Relaxed structures: CdZnS2

In CdZnS2, one Zn atom in 7 was replaced by Cu, Ga or Au. All runs used one cell of 28 atoms, in which the atoms and the lattice relaxed.

Cu substituting for Zn in CdZnS2 (R3m), 1 in 7, spin-polarized, relaxed in PBEsol (VASP):
{"group": "R3", "cell": {"a": 10.407, "c": 19.478}, "sites": [["Cd", "3a", 0, 0, 0.4976], ["Cd", "9b", 0.0473, 0.2379, 0.1629], ["Cd", "9b", 0.145, 0.7133, 0.4985], ["Cu", "3a", 0, 0, 0.0025], ["S", "3a", 0, 0, 0.369], ["S", "3a", 0, 0, 0.8865], ["S", "9b", 0.0469, 0.2349, 0.0346], ["S", "9b", 0.0475, 0.2384, 0.5488], ["S", "9b", 0.1424, 0.7135, 0.3695], ["S", "9b", 0.1429, 0.7139, 0.882], ["Zn", "9b", 0.047, 0.24, 0.6676], ["Zn", "9b", 0.1435, 0.7168, 0.0009]]}

Ga substituting for Zn in CdZnS2 (R3m), 1 in 7, relaxed in PBEsol (VASP):
{"group": "R3", "cell": {"a": 10.518, "c": 19.552}, "sites": [["Cd", "3a", 0, 0, 0.4978], ["Cd", "9b", 0.0482, 0.239, 0.1653], ["Cd", "9b", 0.1418, 0.7151, 0.4982], ["Ga", "3a", 0, 0, 0.0031], ["S", "3a", 0, 0, 0.369], ["S", "3a", 0, 0, 0.8825], ["S", "9b", 0.0476, 0.2376, 0.5487], ["S", "9b", 0.0499, 0.2459, 0.0358], ["S", "9b", 0.1417, 0.7119, 0.3692], ["S", "9b", 0.1433, 0.7146, 0.8815], ["Zn", "9b", 0.0446, 0.234, 0.6672], ["Zn", "9b", 0.1421, 0.7097, 0]]}

Au substituting for Zn in CdZnS2 (R3m), 1 in 7, spin-polarized, relaxed in PBEsol (VASP):
{"group": "R3", "cell": {"a": 10.497, "c": 19.455}, "sites": [["Au", "3a", 0, 0, 0.0071], ["Cd", "3a", 0, 0, 0.4976], ["Cd", "9b", 0.0471, 0.2389, 0.1643], ["Cd", "9b", 0.1424, 0.7142, 0.4984], ["S", "3a", 0, 0, 0.3688], ["S", "3a", 0, 0, 0.8814], ["S", "9b", 0.048, 0.2376, 0.5486], ["S", "9b", 0.0506, 0.2511, 0.0357], ["S", "9b", 0.1401, 0.7102, 0.369], ["S", "9b", 0.143, 0.7133, 0.8812], ["Zn", "9b", 0.0426, 0.2348, 0.6675], ["Zn", "9b", 0.1436, 0.7127, 0.0003]]}
